Relaxed structures: Al4SnO8

One point defect at a time was put into Al4SnO8: O vacancy (next to 4 Al); Al vacancy (4-fold site). The perfect cell has 39 atoms. Its lattice was held, and the atoms relaxed.

A neutral O vacancy (next to 4 Al) in Al4SnO8 (C2/m), 39-atom cell, relaxed in PBEsol:
38
Lattice="-4.5121 -5.8352 -0.0001 4.5121 -5.8352 -0.0001 -4.5121 -0.7301 7.8674" pbc="T T T"
Sn 0 -0.036 0.018
O -3.014 -4.644 0.71
O 0 -4.603 0.698
O 3.014 -4.644 0.71
O -1.486 -6.704 1.834
O 1.486 -6.704 1.834
O -4.512 -6.738 1.901
Al -1.495 -9.767 2.33
Al -3.018 -3.932 2.33
Al 0 -3.902 2.329
O -2.992 -8.86 2.525
O 0 -8.861 2.539
O -1.52 -3.025 2.525
Al -2.961 -7.022 2.906
Al 0 -7.017 2.928
Al -1.552 -1.186 2.906
O -1.486 -11.045 3.614
O -3.026 -5.21 3.614
O 0 -5.18 3.61
O -1.496 -7.214 4.264
O -3.016 -1.379 4.264
Al -3.03 -11.201 4.972
Al -4.512 -5.371 4.967
Al -1.482 -5.366 4.972
O -3.034 -9.36 5.317
O -4.512 -3.54 5.338
O -1.478 -3.525 5.317
Al -4.512 -8.315 5.378
Al -1.518 -8.493 5.548
Al -2.994 -2.658 5.548
O -6.028 -5.675 6.036
O -2.997 -5.675 6.036
O 0 -5.731 6.045
O -4.512 -7.772 7.126
O -7.513 -7.811 7.188
O -1.511 -7.811 7.188
Sn -6.007 -6.574 7.86
Sn -3.017 -6.574 7.86

A neutral Al vacancy (4-fold site) in Al4SnO8 (C2/m), 39-atom cell, spin-polarized, relaxed in PBEsol:
38
Lattice="-4.5121 -5.8352 -0.0001 4.5121 -5.8352 -0.0001 -4.5121 -0.7301 7.8674" pbc="T T T"
Sn -1.484 -5.823 0.018
Sn 1.484 -5.823 0.018
O -3.001 -4.604 0.693
O 0 -4.558 0.739
O 3.001 -4.604 0.693
O -4.512 -6.752 1.827
O -1.495 -6.731 1.836
O 1.495 -6.731 1.836
Al -1.509 -9.74 2.322
Al -3.003 -3.905 2.322
Al 0 -3.885 2.378
O 0 -8.862 2.532
O -3.001 -8.855 2.587
O -1.511 -3.019 2.587
Al -2.993 -7.024 2.929
Al 0 -7.04 2.9
Al -1.519 -1.189 2.93
O -1.514 -11.03 3.561
O -2.998 -5.195 3.561
O 0 -5.215 3.596
O -4.512 -7.07 4.165
O -1.531 -7.23 4.263
O -2.981 -1.395 4.263
Al -3.052 -11.26 4.902
Al -1.46 -5.425 4.902
Al -4.512 -5.324 4.899
O -4.512 -3.51 5.338
O -2.849 -9.568 5.419
O -1.664 -3.733 5.419
Al -1.519 -8.474 5.573
Al -2.993 -2.639 5.573
O 0 -5.814 5.99
O -6.034 -5.614 6.022
O -2.99 -5.614 6.022
O -4.512 -7.635 7.059
O -7.505 -7.762 7.197
O -1.519 -7.762 7.197
Sn -4.512 -12.38 7.862
